Relaxed structures: CoPdSi2

In CoPdSi2, every Co atom was replaced by Ni, Mo or Ru. Each began in the structure of CoPdSi2, and the atoms and the lattice relaxed within its symmetry.

RuPdSi2 (P21), held on the lattice of CoPdSi2, relaxed in PBEsol:
{"group": "P2_1", "cell": {"a": 4.589, "b": 4.61, "c": 4.603, "beta": 91.82}, "sites": [["Pd", "2a", 0.1473, 0.8494, 0.0896], ["Ru", "2a", 0.3457, 0.1551, 0.6109], ["Si", "2a", 0.1585, 0.6567, 0.5817], ["Si", "2a", 0.3508, 0.3388, 0.1045]]}
